Crystal record: ScAgPdIn (I-4m2)

ScAgPdIn was built from ScRhPdIn (I-4m2) by replacing Rh by Ag.

How was it computed?
Structure relaxed by r2SCAN in our DFT code. Relaxed separately: the hybrid HSE06 (our DFT code).

Computing times, on virtual CPUs of a shared AMD EPYC server
Method | k-points | One run
r2SCAN (our DFT code) | 11×11×11 | 57 s on 1 CPU
rMS-RPBEl (VASP) | 11×11×11 | not given
r2SCAN+SOC (our DFT code) | 11×11×11 | 2 min on 1 CPU
HSE06 (our DFT code) | 9×9×9 | 44 s on 6 CPUs
One run is the wall time to compute the 4-atom cell from scratch, at fixed geometry with those k-points, plus any analysis of its bands, orbitals and charges, which differs between methods.

To within 0.02 Å, the relaxed crystal has the higher symmetry F-43m. In a test of crystals so near a higher symmetry, about one in twenty had stopped over 1 meV per atom short of its minimum. The plasma energy is the unscreened one, from the bands' slopes on the Fermi surface, which was sampled on a fine grid of its own, and not on the k-mesh. It is not the plasmon's energy, which is shifted by transitions between bands. Among metals that have been measured, Drude fits to optical data mostly come within 10% of such values for simple and noble metals. They are up to about 40% lower for transition metals and their compounds, and lower still for strongly correlated ones. The mean over directions is a root mean square. The resistivity is only the part that phonons cause in a perfect, ordered crystal, by the Boltzmann equation with harmonic phonons and no thermal expansion. In tests, half of 74 compounds measured 1.1 to 2 times r2SCAN's value, or 1.2 to 2.1 times PBEsol's, in part from their defects. A quarter measured more, carbides often several times as much, and a few about a third less than was computed. The mean over directions is the inverse of the mean conductivity, and is near a polycrystal's value. HSE06 tends to make a metal's bands too wide and its moments too large, so a GGA is often nearer to measurement.

Where are the atoms?
data_ScAgPdIn
_symmetry_space_group_name_H-M 'I-4m2'
_symmetry_Int_Tables_number 119
_cell_length_a 4.69
_cell_length_b 4.69
_cell_length_c 6.632
_cell_angle_alpha 90
_cell_angle_beta 90
_cell_angle_gamma 90
loop_
_atom_site_label
_atom_site_fract_x
_atom_site_fract_y
_atom_site_fract_z
Sc1 0 0 0
Ag1 0.5 0 0.25
Pd1 0 0.5 0.25
In1 0 0 0.5

What is known of its stability?
At 0 K, r2SCAN finds no imaginary vibration in a supercell of 256 atoms.

What does the calculation predict?
Property | Method and value
Formation energy (eV/atom) | r2SCAN gives −0.606, HSE06 gives −0.678
Volume per atom (Å³) | r2SCAN gives 18.24, HSE06 gives 18.39
Resistivity from phonons at 300 K (mean over directions), in μΩ cm | r2SCAN gives 25.8
Drude plasma energy (mean over directions), in eV | r2SCAN gives 4.94

It has no band gap in r2SCAN, and the states at the Fermi level are mainly Sc d and In p. It has none in HSE06 either. The machine-learned potential MACE-MPA-0 has no result, as it relaxes the parent to another structure.

What has been measured?
A sample of this composition has been made, with a cell that fits Fm-3m (quoted by Kautzsch et al., 2019).